Relaxed structures from a DFT study of Sb on Ti's site in PbTiO3 (P4mm)

They can include metastable forms and reference structures, such as a clean host or a free molecule. Learned potentials proposed many of the starting structures, and made any amorphous part.

A periodic cell (O36Pb12SbTi11, charge +1), relaxed in r2SCAN:
60
Lattice="7.6846 -3.8423 4.4826 3.8423 7.6846 -4.4826 -3.8423 7.6846 4.4826" pbc="T T T"
O 3.835 5.752 -2.796
Ti 5.78 5.735 -2.399
O 1.925 5.806 -0.558
O 5.782 5.787 -0.638
O 1.927 9.614 -0.611
O 1.917 1.92 -0.388
Pb 3.924 3.946 0.01
Pb 7.688 3.851 0.091
Pb -0.035 7.716 0.142
Pb 3.86 7.727 0.068
Pb 7.642 7.722 0.078
Pb -0.019 11.484 0.143
Pb 3.877 11.476 0.08
O 1.923 -0.012 1.588
O -0.014 1.928 1.6
O 3.854 1.92 1.584
O 1.928 3.859 1.588
O 5.763 -0.012 1.688
O 7.688 1.912 1.713
O 9.601 3.843 1.675
O 5.763 3.857 1.658
O -0.009 5.769 1.693
O 3.852 5.768 1.657
O 7.678 5.772 1.692
O 1.919 7.694 1.707
O 5.763 7.692 1.677
O 3.847 9.6 1.685
O 1.917 11.51 1.712
O -0.02 9.596 1.784
Sb 1.922 1.925 1.901
Ti 5.786 1.936 2.096
Ti 1.936 5.792 2.101
Ti 5.758 5.772 2.146
Ti 9.567 5.774 2.114
Ti 9.609 1.932 2.17
Ti 1.935 9.6 2.181
Ti 5.761 9.592 2.168
Ti -1.929 9.6 2.293
O 1.923 1.921 3.809
O 5.727 -1.925 3.923
O 5.75 1.948 3.858
O -1.929 5.713 3.94
O 1.953 5.745 3.863
O 5.76 5.763 3.904
O 1.972 9.596 3.935
O 5.762 9.575 3.931
Pb 7.578 0.103 4.513
Pb 0.104 7.586 4.506
Pb 7.598 11.441 4.521
Pb 3.841 3.834 4.617
Pb 3.881 7.647 4.626
O 0.012 5.751 6.137
O 5.758 0.016 6.152
O 3.836 1.924 6.192
O 1.922 3.83 6.193
O 5.756 3.86 6.264
O 3.859 5.751 6.258
O 5.756 7.659 6.266
Ti 5.755 1.911 6.668
Ti 1.916 5.756 6.653

A periodic cell (O36Pb12SbTi11, charge -1), relaxed in r2SCAN:
60
Lattice="7.6846 -3.8423 4.4826 3.8423 7.6846 -4.4826 -3.8423 7.6846 4.4826" pbc="T T T"
Pb 3.81 7.658 -4.441
O 3.826 5.724 -2.844
Ti 5.762 5.718 -2.381
O 1.939 1.934 -0.628
O 1.938 5.807 -0.632
O 5.756 5.778 -0.608
O 1.947 9.587 -0.605
Pb 7.691 3.839 0.046
Pb -0.032 3.859 0.067
Pb 3.852 3.869 0.068
Pb -0.017 7.685 0.083
Pb 3.842 7.688 0.109
Pb 7.668 7.694 0.115
Pb -0.022 11.531 0.052
Pb 3.85 11.51 0.111
O -0.164 1.913 1.547
O 1.917 -0.159 1.552
O 3.982 1.927 1.594
O 7.701 1.898 1.631
O 9.566 3.826 1.629
O 1.923 3.991 1.591
O 7.661 5.768 1.649
O 1.908 11.5 1.647
O 5.783 -0.008 1.661
O 5.794 3.854 1.66
O -0.001 5.793 1.673
O 3.857 5.788 1.683
O 1.919 7.702 1.659
O 5.773 7.662 1.723
O -0.003 9.598 1.658
O 3.82 9.599 1.716
Ti 5.811 1.924 2.112
Ti 9.616 1.928 2.096
Ti 5.758 5.749 2.138
Ti 1.922 5.806 2.139
Ti 9.557 5.759 2.109
Ti 1.909 9.608 2.127
Ti 5.765 9.602 2.069
Sb 1.915 1.919 2.229
O 5.716 -1.887 3.886
O 5.777 1.928 3.887
O -1.895 5.708 3.895
O 1.919 5.746 3.91
O 5.779 5.738 3.902
O 1.935 9.611 3.883
O 5.775 9.593 3.862
O 1.952 1.945 4.286
Pb 3.837 3.829 4.627
Pb 0.014 7.666 4.554
Pb 3.86 7.682 4.556
O 5.741 0.016 6.146
O 0.012 5.727 6.148
O 5.753 7.679 6.126
O 3.871 1.932 6.217
O 5.767 3.843 6.17
O 1.927 3.863 6.224
O 3.844 5.759 6.165
Ti 5.776 1.91 6.623
Ti 1.916 5.778 6.613
Ti 5.764 5.766 6.59

A periodic cell (O36Pb12SbTi11, atomic moments summing to 0.9 μB), relaxed in r2SCAN:
60
Lattice="7.6846 -3.8423 4.4826 3.8423 7.6846 -4.4826 -3.8423 7.6846 4.4826" pbc="T T T"
Pb 3.795 7.641 -4.427
O 3.837 5.743 -2.804
Ti 5.766 5.728 -2.348
O 1.928 1.922 -0.571
O 1.929 5.786 -0.59
O 5.762 5.768 -0.581
O 1.932 9.605 -0.579
Pb 7.685 3.848 0.089
Pb -0.054 3.893 0.063
Pb 3.874 3.896 0.062
Pb -0.016 7.693 0.112
Pb 3.843 7.699 0.113
Pb 7.663 7.697 0.12
Pb -0.012 11.513 0.103
Pb 3.851 11.509 0.119
O 1.919 -0.077 1.629
O -0.082 1.919 1.63
O 3.918 1.924 1.634
O 1.92 3.926 1.634
O 5.77 -0.005 1.688
O 7.694 1.908 1.682
O 9.586 3.837 1.669
O 5.775 3.854 1.682
O -0.004 5.777 1.692
O 3.849 5.776 1.693
O 7.668 5.767 1.688
O 1.918 7.698 1.693
O 5.764 7.682 1.711
O -0.002 9.598 1.704
O 3.835 9.601 1.71
O 1.913 11.51 1.693
Sb 1.918 1.925 2.096
Ti 5.802 1.929 2.133
Ti 9.613 1.926 2.135
Ti 1.925 5.802 2.147
Ti 9.562 5.765 2.141
Ti 5.762 9.603 2.135
Ti 5.755 5.761 2.157
Ti 1.919 9.605 2.161
O 5.744 -1.914 3.911
O 5.775 1.925 3.901
O -1.914 5.736 3.917
O 1.923 5.764 3.914
O 5.77 5.752 3.917
O 1.935 9.606 3.918
O 5.774 9.603 3.903
O 1.921 1.921 4.038
Pb 0.043 7.639 4.549
Pb 3.84 3.838 4.624
Pb 3.861 7.67 4.595
O 5.751 0.009 6.166
O 3.847 1.924 6.196
O 1.922 3.845 6.201
O 5.759 3.841 6.19
O 0.004 5.746 6.168
O 3.84 5.757 6.189
O 5.757 7.678 6.176
Ti 5.766 1.914 6.643
Ti 1.916 5.768 6.636
Ti 5.761 5.763 6.638

A periodic cell (O69Pb23SbTi22, charge +1), relaxed in r2SCAN:
115
Lattice="-11.5269 3.8423 0 0 -11.5269 4.4826 -3.8423 7.6846 8.9651" pbc="T T T"
O -1.922 0.004 1.636
O -11.528 1.92 1.633
O -7.683 1.922 1.641
O -9.606 3.831 1.572
O -3.841 -1.92 1.656
O -9.605 -0.007 1.662
O -5.764 0.005 1.662
O -3.85 1.924 1.666
Ti -9.603 -1.922 2.134
Ti -5.755 -1.912 2.108
Ti -1.921 -1.917 2.107
Ti -9.605 1.893 2.079
Ti -5.77 1.926 2.12
Ti -1.951 1.928 2.089
O -9.606 1.933 3.834
O -1.909 1.922 3.842
O -9.612 5.759 3.812
O -5.726 -5.762 3.883
O -1.923 -5.756 3.863
O -9.604 -1.891 3.889
O -5.759 -1.915 3.87
O -1.92 -1.92 3.864
O -5.769 1.922 3.875
O -9.606 -5.761 4.054
Pb -7.591 -7.768 4.486
Pb -11.617 -3.744 4.492
Pb -7.594 -3.743 4.5
Pb -3.839 -7.674 4.557
Pb -3.816 -3.818 4.564
Pb -11.531 0.043 4.562
Pb -7.673 0.037 4.572
Pb -3.834 0.007 4.568
Pb -3.839 3.845 4.569
Pb -11.512 3.865 4.553
Pb -7.707 3.862 4.556
O -5.757 -7.681 6.13
O -1.921 -7.671 6.136
O -11.541 -5.76 6.058
O -7.666 -5.761 6.066
O -9.606 -3.82 6.067
O -5.757 -3.829 6.134
O -1.916 -3.831 6.147
O -11.524 -1.907 6.131
O -7.676 -1.909 6.141
O -3.835 -1.909 6.149
O -5.758 0.009 6.15
O -11.521 1.932 6.145
O -3.838 1.928 6.148
O -13.444 3.85 6.141
O -5.761 3.848 6.139
O -9.605 3.852 6.143
O -11.523 5.766 6.139
O -7.693 5.768 6.136
O -13.443 7.678 6.145
O -3.83 -5.752 6.153
O -9.606 0.017 6.152
O -7.689 1.93 6.159
Sb -9.602 -5.758 6.377
Ti -5.729 -5.751 6.578
Ti -1.909 -5.742 6.61
Ti -9.601 -1.883 6.581
Ti -5.749 -1.906 6.612
Ti -1.912 -1.907 6.608
Ti -9.611 1.936 6.618
Ti -5.762 1.928 6.604
Ti -13.447 5.757 6.609
Ti -9.611 5.765 6.613
Ti -5.769 5.761 6.582
O -5.766 -5.754 8.334
O -9.61 -1.919 8.335
O -5.767 5.764 8.344
O -13.441 -1.896 8.367
O -5.74 -1.911 8.37
O -13.441 1.932 8.365
O -9.625 1.934 8.376
O -5.755 1.924 8.364
O -13.444 5.747 8.369
O -9.613 5.764 8.37
O -13.444 9.573 8.356
Pb -11.508 -3.862 9.035
Pb -7.696 -3.855 9.033
Pb -7.683 0.002 9.046
Pb -7.689 3.843 9.045
Pb -3.847 3.819 9.034
Pb -3.931 7.599 8.961
Pb -11.527 7.661 9.039
Pb -7.704 7.685 9.039
Pb -3.824 -3.821 9.074
Pb -11.544 0.017 9.077
Pb -3.825 -0.016 9.075
Pb -11.546 3.825 9.08
O -3.839 -5.756 10.63
O -9.607 -3.846 10.618
O -5.76 -3.839 10.628
O -11.526 -1.916 10.628
O -7.689 -1.919 10.615
O -9.608 0.003 10.634
O -5.762 0.001 10.633
O -7.684 1.923 10.621
O -3.837 1.918 10.638
O -9.609 3.842 10.642
O -5.763 3.846 10.618
O -11.528 5.761 10.642
O -3.821 -1.921 10.703
O -13.446 0.024 10.701
O -11.549 1.924 10.707
O -13.447 3.819 10.709
Ti -13.443 -1.932 11.081
Ti -9.602 -1.927 11.065
Ti -5.774 -1.921 11.083
Ti -9.6 1.924 11.092
Ti -5.768 1.933 11.066
Ti -13.45 1.92 11.22
O -9.603 -1.925 12.827
O -5.8 -1.92 12.84

A periodic cell (O69Pb23SbTi22, charge -1), relaxed in r2SCAN:
115
Lattice="-11.5269 3.8423 0 0 -11.5269 4.4826 -3.8423 7.6846 8.9651" pbc="T T T"
Pb -11.547 3.825 0.103
O -9.604 -0.033 1.645
O -9.603 3.672 1.598
O -3.848 -1.948 1.67
O -5.751 -0.013 1.672
O -1.959 -0.024 1.686
O -11.544 1.875 1.693
O -7.668 1.874 1.685
O -3.869 1.905 1.656
Ti -9.609 -1.93 2.117
Ti -5.761 -1.921 2.118
Ti -1.923 -1.926 2.135
Ti -9.605 1.859 2.144
Ti -5.771 1.921 2.138
Ti -1.983 1.918 2.145
O -9.6 -5.758 3.856
O -5.735 -5.757 3.872
O -1.926 -5.758 3.889
O -9.603 -1.89 3.871
O -5.762 -1.918 3.881
O -1.925 -1.923 3.897
O -9.602 1.921 3.914
O -5.761 1.911 3.901
O -1.921 1.912 3.918
O -9.583 5.777 4.303
Pb -7.668 -7.699 4.588
Pb -3.848 -7.678 4.581
Pb -11.551 -3.825 4.584
Pb -7.667 -3.818 4.584
Pb -3.84 -3.829 4.583
Pb -11.536 0.012 4.581
Pb -7.678 0.009 4.583
Pb -3.838 0.002 4.584
Pb -11.535 3.841 4.63
Pb -7.685 3.842 4.633
Pb -3.846 3.839 4.587
O -11.7 -5.765 6.075
O -7.53 -5.752 6.103
O -3.822 -5.741 6.145
O -9.602 -3.684 6.096
O -9.61 0.024 6.145
O -5.732 -7.693 6.183
O -1.961 -7.665 6.177
O -5.732 -3.817 6.175
O -1.932 -3.829 6.166
O -11.541 -1.881 6.172
O -7.668 -1.876 6.176
O -3.838 -1.899 6.164
O -5.747 0.008 6.162
O -11.534 1.923 6.181
O -7.68 1.915 6.183
O -3.846 1.923 6.168
O -13.45 3.842 6.176
O -9.601 3.816 6.223
O -5.754 3.837 6.181
O -11.553 5.764 6.225
O -7.653 5.764 6.233
O -13.454 7.68 6.164
Ti -5.706 -5.755 6.639
Ti -1.914 -5.757 6.626
Ti -9.604 -1.867 6.638
Ti -5.76 -1.914 6.628
Ti -1.931 -1.924 6.63
Ti -9.608 1.917 6.635
Ti -5.761 1.913 6.629
Ti -13.463 5.76 6.636
Ti -9.605 5.765 6.571
Ti -5.751 5.76 6.637
Sb -9.603 -5.761 6.747
O -5.759 -5.759 8.41
O -13.452 -1.918 8.387
O -9.607 -1.925 8.407
O -5.758 -1.915 8.388
O -13.458 1.914 8.389
O -9.609 1.898 8.395
O -5.761 1.908 8.386
O -13.471 5.755 8.393
O -9.605 5.756 8.358
O -5.744 5.752 8.398
O -13.451 9.567 8.362
Pb -11.506 7.663 9.046
Pb -7.689 -3.85 9.114
Pb -11.528 -3.848 9.111
Pb -3.851 -3.845 9.073
Pb -11.53 -0.006 9.072
Pb -7.687 -0.005 9.069
Pb -3.85 -0.004 9.07
Pb -3.853 3.834 9.065
Pb -11.516 3.852 9.053
Pb -7.698 3.851 9.056
Pb -7.703 7.662 9.054
O -3.84 -5.766 10.647
O -3.849 -1.918 10.645
O -13.452 -0.005 10.643
O -9.609 0.001 10.647
O -5.77 0.001 10.646
O -11.525 1.919 10.634
O -7.688 1.914 10.631
O -3.852 1.913 10.647
O -13.448 3.841 10.629
O -9.611 3.839 10.633
O -5.782 3.831 10.642
O -11.524 5.755 10.635
O -9.605 -3.814 10.714
O -5.755 -3.843 10.667
O -11.528 -1.918 10.656
O -7.688 -1.914 10.65
Ti -13.45 -1.925 11.095
Ti -9.606 -1.908 11.115
Ti -5.769 -1.917 11.098
Ti -13.448 1.92 11.076
Ti -9.605 1.922 11.083
Ti -5.771 1.925 11.095
O -5.801 -1.914 12.848
O -9.61 -1.903 12.875

A periodic cell (O69Pb23SbTi22, atomic moments summing to 0.9 μB), relaxed in r2SCAN:
115
Lattice="-11.5269 3.8423 0 0 -11.5269 4.4826 -3.8423 7.6846 8.9651" pbc="T T T"
Pb -0.05 -0.043 0.058
O -9.608 3.76 1.626
O -3.846 -1.928 1.669
O -9.609 -0.021 1.66
O -5.761 -0.002 1.671
O -1.941 -0.007 1.668
O -11.538 1.904 1.67
O -7.684 1.905 1.668
O -3.862 1.917 1.666
Ti -9.608 -1.929 2.125
Ti -5.762 -1.918 2.118
Ti -1.925 -1.92 2.129
Ti -9.611 1.876 2.131
Ti -5.774 1.923 2.134
Ti -1.969 1.921 2.137
O -9.607 -5.764 3.881
O -5.749 -5.762 3.883
O -1.918 -5.764 3.882
O -9.606 -1.908 3.881
O -5.765 -1.921 3.88
O -1.925 -1.922 3.889
O -9.609 1.922 3.894
O -5.764 1.919 3.893
O -1.929 1.919 3.9
O -9.61 5.763 4.026
Pb -7.642 -7.725 4.54
Pb -11.575 -3.791 4.541
Pb -7.637 -3.787 4.541
Pb -3.845 -7.678 4.571
Pb -3.833 -3.829 4.575
Pb -11.533 0.021 4.578
Pb -7.677 0.019 4.579
Pb -3.842 0.003 4.585
Pb -7.693 3.849 4.6
Pb -3.844 3.844 4.588
Pb -11.527 3.853 4.6
O -11.613 -5.764 6.111
O -7.601 -5.757 6.114
O -3.824 -5.751 6.148
O -9.603 -3.755 6.115
O -5.749 -7.687 6.156
O -1.936 -7.676 6.156
O -5.747 -3.827 6.156
O -1.925 -3.832 6.161
O -11.53 -1.9 6.153
O -7.677 -1.897 6.156
O -3.84 -1.908 6.161
O -9.606 0.024 6.153
O -5.758 0.008 6.161
O -11.529 1.928 6.171
O -7.685 1.925 6.173
O -3.847 1.925 6.166
O -13.451 3.846 6.168
O -9.606 3.841 6.182
O -5.762 3.844 6.169
O -11.537 5.768 6.185
O -7.681 5.766 6.179
O -13.452 7.683 6.165
Sb -9.608 -5.762 6.572
Ti -5.715 -5.754 6.62
Ti -1.911 -5.755 6.617
Ti -9.603 -1.871 6.622
Ti -5.76 -1.911 6.619
Ti -1.924 -1.917 6.619
Ti -9.607 1.929 6.627
Ti -5.764 1.923 6.621
Ti -13.458 5.764 6.624
Ti -9.61 5.767 6.607
Ti -5.763 5.764 6.614
O -5.758 -5.758 8.383
O -13.451 -1.912 8.376
O -9.607 -1.915 8.385
O -5.761 -1.916 8.377
O -13.452 1.922 8.377
O -9.61 1.915 8.385
O -5.765 1.919 8.379
O -13.46 5.758 8.382
O -9.61 5.763 8.372
O -5.755 5.765 8.374
O -13.451 9.591 8.365
Pb -11.529 -3.849 9.083
Pb -7.69 -3.846 9.078
Pb -3.847 -3.838 9.07
Pb -11.533 0.001 9.07
Pb -7.686 0 9.066
Pb -3.847 -0.003 9.066
Pb -11.53 3.839 9.065
Pb -7.689 3.845 9.059
Pb -3.852 3.834 9.056
Pb -11.525 7.673 9.051
Pb -7.699 7.682 9.051
O -3.845 -5.759 10.646
O -5.766 -3.842 10.649
O -11.528 -1.916 10.649
O -7.688 -1.92 10.639
O -3.848 -1.919 10.645
O -13.451 0 10.644
O -9.608 0.002 10.646
O -5.767 0.001 10.645
O -11.529 1.922 10.645
O -7.687 1.922 10.634
O -3.849 1.918 10.644
O -13.451 3.839 10.64
O -9.609 3.842 10.64
O -5.773 3.84 10.639
O -11.528 5.76 10.64
O -9.609 -3.834 10.661
Ti -13.451 -1.922 11.092
Ti -9.606 -1.916 11.092
Ti -5.769 -1.919 11.093
Ti -13.452 1.92 11.092
Ti -9.606 1.924 11.091
Ti -5.77 1.926 11.087
O -5.779 -1.919 12.849
O -9.614 -1.911 12.852

A periodic cell (O36Pb12SbTi11, net moment 1 μB), relaxed in HSE06:
60
Lattice="7.6846 -3.8423 4.4826 3.8423 7.6846 -4.4826 -3.8423 7.6846 4.4826" pbc="T T T"
Pb 3.795 7.646 -4.397
O 3.836 5.741 -2.813
Ti 5.768 5.715 -2.346
O 1.928 1.922 -0.637
O 5.757 5.748 -0.619
O 1.932 5.776 -0.627
O 1.919 9.604 -0.617
Pb 7.691 3.843 0.117
Pb -0.05 3.885 0.099
Pb 3.877 3.885 0.103
Pb -0.015 7.699 0.132
Pb 3.85 7.707 0.145
Pb 7.668 7.7 0.145
Pb -0.014 11.513 0.121
Pb 3.858 11.506 0.143
O 1.919 -0.099 1.637
O -0.1 1.918 1.641
O 3.941 1.919 1.645
O 1.92 3.945 1.645
O 5.78 -0.009 1.676
O 7.702 1.908 1.664
O 5.782 3.849 1.673
O 9.588 3.835 1.665
O -0.007 5.783 1.684
O 3.848 5.779 1.681
O 7.666 5.767 1.668
O 1.917 7.7 1.675
O 5.767 7.681 1.696
O 0 9.601 1.683
O 3.836 9.604 1.698
O 1.914 11.507 1.672
Sb 1.921 1.923 2.096
Ti 5.816 1.924 2.138
Ti 9.615 1.924 2.137
Ti 5.756 5.761 2.149
Ti 9.552 5.766 2.144
Ti 1.919 9.605 2.147
Ti 5.764 9.604 2.13
Ti 1.922 5.812 2.151
O 5.754 -1.915 3.864
O 5.794 1.916 3.865
O -1.915 5.746 3.873
O 1.917 5.78 3.877
O 5.77 5.755 3.869
O 1.932 9.606 3.867
O 5.778 9.607 3.856
O 1.917 1.915 4.019
Pb 3.84 3.838 4.64
Pb 0.043 7.645 4.585
Pb 3.861 7.675 4.612
O 5.748 0.012 6.158
O 3.847 1.926 6.179
O 1.925 3.844 6.181
O 5.759 3.84 6.165
O 0.007 5.742 6.159
O 3.84 5.756 6.162
O 5.76 7.683 6.155
Ti 5.763 1.92 6.636
Ti 1.922 5.765 6.627
Ti 5.762 5.764 6.616

A periodic cell (O36Pb12SbTi11, charge -1), relaxed in DD-RSH-CAM:
60
Lattice="7.6846 -3.8423 4.4826 3.8423 7.6846 -4.4826 -3.8423 7.6846 4.4826" pbc="T T T"
Pb 3.809 7.664 -4.363
O 3.816 5.711 -2.838
Ti 5.757 5.7 -2.355
O 1.937 1.937 -0.69
O 1.931 5.784 -0.676
O 5.749 5.737 -0.632
O 1.914 9.587 -0.629
Pb 7.69 3.831 0.093
Pb -0.031 3.851 0.144
Pb 3.858 3.861 0.143
Pb -0.02 7.684 0.124
Pb -0.03 11.533 0.09
Pb 3.844 7.682 0.16
Pb 7.686 7.691 0.157
Pb 3.85 11.527 0.151
O 1.919 -0.204 1.591
O -0.213 1.915 1.579
O 4.019 1.924 1.636
O 7.7 1.894 1.62
O 9.554 3.814 1.64
O 1.931 4.031 1.633
O 7.66 5.771 1.636
O 1.921 7.704 1.644
O -0.005 9.602 1.643
O 1.911 11.498 1.631
O 5.794 -0.015 1.666
O 5.806 3.856 1.674
O -0.009 5.804 1.682
O 3.862 5.808 1.686
O 5.785 7.667 1.686
O 3.823 9.604 1.677
Ti 5.767 9.607 2.044
Ti 5.827 1.919 2.139
Ti 9.609 1.917 2.103
Ti 5.761 5.757 2.135
Ti 9.54 5.756 2.134
Ti 1.91 9.608 2.107
Ti 1.916 5.822 2.159
Sb 1.932 1.927 2.252
O 5.734 -1.906 3.831
O -1.906 5.727 3.843
O 1.929 9.615 3.814
O 5.774 9.602 3.778
O 5.811 1.915 3.862
O 1.913 5.786 3.881
O 5.785 5.755 3.85
O 1.959 1.939 4.215
Pb 0.011 7.663 4.625
Pb 3.85 7.68 4.591
Pb 3.844 3.841 4.656
O 5.759 3.848 6.146
O 3.846 5.755 6.142
O 5.746 7.677 6.105
O 5.724 0.023 6.154
O 3.872 1.941 6.175
O 1.937 3.864 6.173
O 0.016 5.71 6.15
Ti 5.77 1.921 6.62
Ti 1.921 5.77 6.607
Ti 5.765 5.769 6.579

A periodic cell (O36Pb12SbTi11, net moment 1 μB), relaxed in DD-RSH-CAM:
60
Lattice="7.6846 -3.8423 4.4826 3.8423 7.6846 -4.4826 -3.8423 7.6846 4.4826" pbc="T T T"
Pb 3.797 7.643 -4.369
O 3.835 5.738 -2.813
Ti 5.766 5.712 -2.343
O 1.926 1.921 -0.667
O 5.757 5.736 -0.629
O 1.93 5.767 -0.643
O 1.91 9.603 -0.628
Pb 7.687 3.843 0.131
Pb -0.051 3.889 0.125
Pb 3.879 3.888 0.124
Pb -0.014 7.691 0.145
Pb 3.853 7.702 0.15
Pb -0.01 11.52 0.134
Pb 3.858 11.511 0.15
Pb 7.668 7.702 0.153
O 1.921 -0.104 1.659
O 5.783 -0.009 1.678
O -0.104 1.919 1.658
O 3.946 1.919 1.665
O 7.702 1.909 1.663
O 5.785 3.849 1.68
O 9.583 3.834 1.666
O 1.923 3.949 1.668
O -0.007 5.785 1.686
O 3.849 5.783 1.686
O 7.668 5.769 1.67
O 1.92 7.702 1.675
O 5.769 7.682 1.692
O 0 9.601 1.673
O 3.837 9.604 1.691
O 1.917 11.508 1.671
Sb 1.919 1.92 2.109
Ti 5.818 1.922 2.142
Ti 9.615 1.921 2.134
Ti 5.757 5.762 2.144
Ti 9.553 5.765 2.145
Ti 1.917 9.607 2.141
Ti 5.765 9.606 2.122
Ti 1.92 5.815 2.152
O 5.763 -1.919 3.847
O 1.926 9.608 3.849
O 5.779 9.613 3.835
O 5.804 1.911 3.856
O -1.918 5.756 3.854
O 1.914 5.791 3.865
O 5.774 5.759 3.853
O 1.915 1.915 4.008
Pb 3.837 3.836 4.646
Pb 0.044 7.642 4.607
Pb 3.853 7.676 4.623
O 5.757 7.683 6.144
O 5.743 0.012 6.16
O 3.847 1.927 6.173
O 1.926 3.845 6.173
O 5.756 3.84 6.154
O 0.007 5.738 6.161
O 3.839 5.754 6.153
Ti 5.764 1.922 6.63
Ti 1.922 5.764 6.622
Ti 5.762 5.764 6.601

A periodic cell (O36Pb12SbTi11, charge +1), relaxed in HSE06:
60
Lattice="7.6846 -3.8423 4.4826 3.8423 7.6846 -4.4826 -3.8423 7.6846 4.4826" pbc="T T T"
O 3.834 5.754 -2.8
Ti 5.78 5.733 -2.394
O 5.781 5.784 -0.662
O 1.923 5.806 -0.584
O 1.922 9.614 -0.635
O 1.918 1.919 -0.417
Pb 3.925 3.943 0.037
Pb 11.435 3.757 0.059
Pb 7.691 3.851 0.122
Pb 3.868 7.743 0.101
Pb 7.635 7.729 0.107
Pb 3.887 11.467 0.113
Pb -0.038 7.727 0.176
Pb -0.022 11.479 0.176
O 1.919 -0.012 1.577
O -0.016 1.926 1.592
O 3.854 1.919 1.574
O 1.923 3.859 1.575
O 5.761 3.853 1.649
O 3.85 5.767 1.643
O 5.763 -0.011 1.68
O 7.687 1.913 1.71
O 9.604 3.841 1.673
O -0.01 5.767 1.686
O 7.675 5.769 1.685
O 1.917 7.693 1.7
O 5.762 7.692 1.68
O 3.85 9.601 1.692
O 1.918 11.51 1.707
O -0.019 9.598 1.785
Sb 1.922 1.926 1.905
Ti 5.786 1.936 2.1
Ti 1.938 5.793 2.1
Ti 5.757 5.77 2.143
Ti 9.562 5.773 2.118
Ti 9.605 1.93 2.169
Ti 1.937 9.599 2.179
Ti 5.764 9.594 2.173
Ti -1.926 9.597 2.288
O 1.925 1.923 3.818
O 5.75 1.948 3.834
O 1.952 5.747 3.833
O 5.723 -1.923 3.895
O -1.928 5.712 3.917
O 5.755 5.761 3.872
O 1.975 9.593 3.909
O 5.762 9.573 3.909
Pb 7.576 0.102 4.537
Pb 0.109 7.59 4.531
Pb 3.839 3.836 4.652
Pb 3.888 7.648 4.66
O 5.759 0.012 6.15
O 0.012 5.755 6.133
O 3.839 1.922 6.194
O 1.923 3.833 6.194
O 5.76 3.856 6.267
O 3.862 5.755 6.26
O 5.761 7.655 6.269
Ti 1.92 5.757 6.649
Ti 5.755 1.909 6.67

A periodic cell (O36Pb12SbTi11, charge -1), relaxed in HSE06:
60
Lattice="7.6846 -3.8423 4.4826 3.8423 7.6846 -4.4826 -3.8423 7.6846 4.4826" pbc="T T T"
Pb 3.813 7.664 -4.402
O 3.823 5.719 -2.845
Ti 5.761 5.705 -2.368
O 1.94 1.937 -0.657
O 1.936 5.8 -0.656
O 5.755 5.765 -0.623
O 1.934 9.587 -0.622
Pb 7.69 3.838 0.072
Pb -0.03 3.856 0.107
Pb 3.856 3.868 0.107
Pb -0.017 7.684 0.107
Pb 3.852 7.691 0.131
Pb 7.671 7.697 0.137
Pb -0.022 11.532 0.076
Pb 3.856 11.514 0.13
O 1.92 -0.184 1.566
O -0.19 1.915 1.56
O 4.006 1.928 1.609
O 7.705 1.898 1.621
O 9.559 3.822 1.63
O 1.927 4.016 1.602
O 7.656 5.768 1.64
O 1.919 7.705 1.645
O 1.912 11.495 1.635
O 5.788 -0.01 1.66
O 5.8 3.854 1.665
O -0.007 5.797 1.673
O 3.856 5.798 1.682
O 5.776 7.665 1.712
O -0.004 9.599 1.65
O 3.823 9.601 1.702
Ti 5.825 1.923 2.129
Ti 9.615 1.925 2.098
Ti 1.917 5.819 2.147
Ti 5.756 5.752 2.139
Ti 9.543 5.76 2.119
Ti 1.91 9.607 2.119
Ti 5.766 9.604 2.072
Sb 1.922 1.922 2.235
O 5.771 9.594 3.832
O 5.719 -1.894 3.858
O 5.787 1.923 3.874
O -1.899 5.712 3.872
O 5.777 5.741 3.877
O 1.918 5.76 3.89
O 1.931 9.611 3.851
O 1.955 1.94 4.256
Pb 3.837 3.831 4.644
Pb 0.014 7.667 4.591
Pb 3.857 7.681 4.579
O 5.731 0.018 6.149
O 0.012 5.719 6.147
O 5.753 7.678 6.115
O 3.87 1.933 6.202
O 5.764 3.842 6.159
O 1.931 3.861 6.203
O 3.843 5.757 6.154
Ti 5.772 1.914 6.625
Ti 1.916 5.774 6.609
Ti 5.763 5.766 6.585

A periodic cell (O36Pb12SbTi11, atomic moments summing to 0.9 μB), relaxed in HSE06:
60
Lattice="7.6846 -3.8423 4.4826 3.8423 7.6846 -4.4826 -3.8423 7.6846 4.4826" pbc="T T T"
Pb 3.798 7.648 -4.402
O 3.836 5.742 -2.813
Ti 5.768 5.721 -2.349
O 1.928 1.922 -0.623
O 1.929 5.776 -0.616
O 5.756 5.751 -0.61
O 1.921 9.603 -0.608
Pb 7.692 3.844 0.111
Pb -0.049 3.885 0.092
Pb 3.877 3.887 0.096
Pb -0.014 7.698 0.127
Pb 3.851 7.707 0.138
Pb 7.669 7.7 0.139
Pb -0.013 11.514 0.116
Pb 3.857 11.507 0.137
O 1.919 -0.087 1.638
O -0.088 1.919 1.642
O 3.93 1.919 1.645
O 1.92 3.934 1.645
O 5.778 -0.009 1.675
O 7.7 1.907 1.665
O 5.78 3.848 1.673
O 9.589 3.836 1.664
O -0.007 5.78 1.684
O 3.848 5.777 1.681
O 7.668 5.767 1.668
O 1.916 7.698 1.675
O 5.768 7.68 1.695
O -0.001 9.6 1.684
O 3.836 9.604 1.697
O 1.914 11.509 1.672
Sb 1.922 1.924 2.091
Ti 5.81 1.924 2.134
Ti 9.614 1.924 2.135
Ti 1.922 5.807 2.148
Ti 5.757 5.761 2.146
Ti 9.559 5.766 2.14
Ti 1.919 9.605 2.145
Ti 5.764 9.603 2.124
O 5.753 -1.916 3.873
O 5.792 1.916 3.874
O -1.917 5.746 3.883
O 1.917 5.778 3.887
O 5.77 5.753 3.879
O 1.931 9.604 3.877
O 5.778 9.608 3.863
O 1.918 1.915 4.017
Pb 3.842 3.839 4.634
Pb 0.044 7.647 4.578
Pb 3.861 7.675 4.606
O 5.749 0.011 6.158
O 3.847 1.925 6.178
O 1.925 3.844 6.179
O 5.759 3.84 6.167
O 0.006 5.743 6.158
O 3.841 5.755 6.163
O 5.759 7.682 6.157
Ti 5.763 1.92 6.635
Ti 1.922 5.765 6.623
Ti 5.763 5.764 6.617
